Relaxed structures: Ba3N

In Ba3N, one Ba atom in 18 was replaced by Sr, Y or Hf. All runs used one cell of 24 atoms, in which the atoms and the lattice relaxed.

Ba3N (P63/mcm), relaxed in PBE (VASP) (doubtful):
{"group": "P6_3/mcm", "cell": {"a": 7.718, "c": 7.03}, "sites": [["Ba", "6g", 0, 0.2697, 0.25], ["N", "2b", 0, 0, 0]]}

Ba3N (started in P63/mcm), relaxed in r2SCAN+rVV10 (VASP):
{"group": "P-31m", "cell": {"a": 7.685, "c": 6.986}, "sites": [["Ba", "6k", 0, 0.2697, 0.2499], ["N", "1a", 0, 0, 0], ["N", "1b", 0, 0, 0.5]]}

Sr substituting for Ba in Ba3N (P63/mcm), 1 in 18, relaxed in PBE (VASP):
24
Lattice="-3.9051 -6.6134 6.9895 7.6799 0.0752 6.9895 -3.8362 6.6445 7.0568" pbc="T T T"
N -0.02 0.034 3.497
Ba -2.841 -4.837 5.232
Ba 5.61 0.042 5.232
Ba -2.12 0.082 5.244
Ba 0.989 1.877 5.244
Ba 1.006 -1.743 5.264
Sr -2.822 4.888 5.317
N -0.036 0.062 7.006
N -3.822 6.62 7.04
Ba -1.074 -1.745 8.756
Ba 2.048 0.058 8.756
Ba -1.071 1.855 8.765
N -0.03 0.053 10.518
Ba 1.004 -1.739 12.267
Ba -2.115 0.049 12.284
Ba 1.015 1.857 12.284
N -0.033 0.057 14.037
Ba 2.738 -4.742 15.712
Ba -1.057 -1.752 15.809
Ba -5.661 0.024 15.782
Ba 2.046 0.039 15.809
Ba -1.07 1.853 15.78
Ba 2.81 4.914 15.782
N -0.035 0.06 17.551

Y substituting for Ba in Ba3N (P63/mcm), 1 in 18, relaxed in PBE (VASP):
24
Lattice="-3.9413 -6.6105 6.9631 7.6955 0.108 6.9631 -3.7617 6.5155 6.9709" pbc="T T T"
N -0.028 0.048 3.419
Ba -2.85 -4.713 5.214
Ba 0.989 -1.713 5.195
Ba -2.141 0.133 5.187
Ba 5.506 0.112 5.214
Ba 0.955 1.921 5.187
N -3.637 6.299 6.843
N -0.041 0.072 6.939
Ba -1.054 -1.775 8.677
Ba 2.064 0.025 8.677
Ba -1.05 1.819 8.721
N -0.016 0.027 10.465
Ba 1.018 -1.763 12.2
Ba -2.111 -0.001 12.232
Ba 1.056 1.827 12.232
N 0.004 -0.007 14
Ba 2.747 -4.757 15.63
Ba -5.559 -0.134 15.62
Ba 2.895 4.747 15.62
Ba -0.996 1.726 15.685
Ba -0.99 -1.909 15.759
Ba 2.148 -0.097 15.759
N 0.126 -0.218 17.562
Y 0.87 -1.507 19.176

Hf substituting for Ba in Ba3N (P63/mcm), 1 in 18, relaxed in PBE (VASP):
24
Lattice="-3.9641 -6.6369 6.9387 7.7298 0.1145 6.9387 -3.6948 6.3996 6.8619" pbc="T T T"
N -0.02 0.034 3.344
Ba 0.988 -1.711 5.12
Ba -2.141 0.16 5.13
Ba 0.932 1.935 5.13
Ba -2.792 -4.638 5.205
Ba 5.412 0.099 5.205
N -3.529 6.112 6.672
N -0.034 0.06 6.872
Ba -1.017 -1.832 8.593
Ba 2.095 -0.036 8.593
Ba -1.016 1.76 8.682
N 0.018 -0.031 10.406
Ba 1.06 -1.836 12.124
Ba -2.074 -0.093 12.167
Ba 1.117 1.75 12.167
N 0.072 -0.124 13.935
Ba -5.467 -0.295 15.437
Ba 2.989 4.587 15.437
Ba 2.772 -4.801 15.535
Ba -0.922 1.597 15.594
Ba -0.922 -2.076 15.684
Ba 2.258 -0.239 15.684
N 0.24 -0.416 17.499
Hf 0.867 -1.501 19.028

Hf substituting for Ba in Ba3N (P63/mcm), 1 in 18, relaxed in r2SCAN+rVV10 (VASP):
24
Lattice="-3.964 -6.6166 6.89 7.7121 0.1246 6.89 -3.6635 6.3453 6.7984" pbc="T T T"
N -0.01 0.018 3.306
Ba 0.98 -1.698 5.086
Ba -2.139 0.182 5.076
Ba 0.912 1.943 5.076
Ba -2.799 -4.634 5.173
Ba 5.413 0.107 5.173
N -3.498 6.059 6.608
N -0.036 0.062 6.811
Ba -1.011 -1.823 8.522
Ba 2.084 -0.036 8.522
Ba -1.01 1.75 8.614
N 0.017 -0.03 10.328
Ba 1.057 -1.83 12.019
Ba -2.068 -0.104 12.086
Ba 1.124 1.739 12.086
N 0.085 -0.147 13.839
Ba -5.434 -0.331 15.316
Ba 3.004 4.541 15.316
Ba 2.776 -4.809 15.392
Ba -0.892 1.545 15.507
Ba -0.894 -2.103 15.559
Ba 2.268 -0.277 15.559
N 0.248 -0.429 17.374
Hf 0.882 -1.527 18.881
